Monoclinic RbSc5Te4Se4 from first principles

RbSc5Te4Se4 was built from RbSc5Te8 (C2/m) by replacing 50% of the Te by Se in an ordered pattern.

How was it computed?
The geometry is from r2SCAN (VASP, 450 eV cutoff) under symmetry constraints. Single-point runs followed with the hybrid HSE06 (VASP).

Computing times, on virtual CPUs of a shared Intel Xeon server
Method | k-points | One run
r2SCAN (VASP) | 6×3×6 | 4.3 min on 8 CPUs
M06-HF (VASP) | 3×2×3 | 29 min on 16 CPUs
HSE06 (VASP) | 3×2×3 | 11 min on 16 CPUs
One run is the wall time to compute the 14-atom cell from scratch, at fixed geometry with those k-points, plus any analysis of its bands, orbitals and charges, which differs between methods.

Spin-orbit coupling is left out of the properties listed below, though the crystal holds Te.

Where are the atoms?
The crystal is monoclinic (Cm). Its primitive cell in extended XYZ format, in Å:
14
Lattice="0 4.0367 0 -2.5519 0 9.7577 10.3944 -2.0183 -0.15" pbc="T T T"
Sc -1.052 2.018 4.848
Sc 2.14 0 4.479
Sc 5.875 2.018 4.977
Sc 1.978 0 8.147
Sc 5.551 2.018 1.441
Rb 10.244 2.018 0.041
Se 0.064 0 6.211
Se 4.66 0 3.33
Se 6.588 0 0.053
Se 1.061 2.018 3.145
Te 8.031 2.018 3.045
Te 3.355 2.018 6.416
Te 0.597 2.018 9.638
Te 7.082 0 6.603

What is known of its stability?
At 0 K, the machine-learned potential PET-OMat-S finds no imaginary vibration in a supercell of 56 atoms. Its r2SCAN energy of mixing from RbSc5Te8 and RbSc5Se8 in the C2/m structure is +13 meV/atom.

What does the calculation predict?
Property | r2SCAN | HSE06
Band gap (eV) | 0.85 | 1.32
Formation energy (eV/atom) | −1.711 | n/a
Volume per atom (Å³) | 29.13 | n/a
Harmonic-mean hole mass (m_e) | 0.30 | n/a

In r2SCAN the gap is indirect; the valence edge is mainly Te p and Se p; the conduction edge is mainly Sc d. M06-HF typically makes a semiconductor's gap 4.5 eV too wide. The hybrid M06-HF in the program VASP disagrees on the band gap, giving 6.22 eV. PBEsol in the program VASP disagrees on the band gap, giving 0.30 eV. mBJ in the program VASP has no result, as it failed a test of convergence.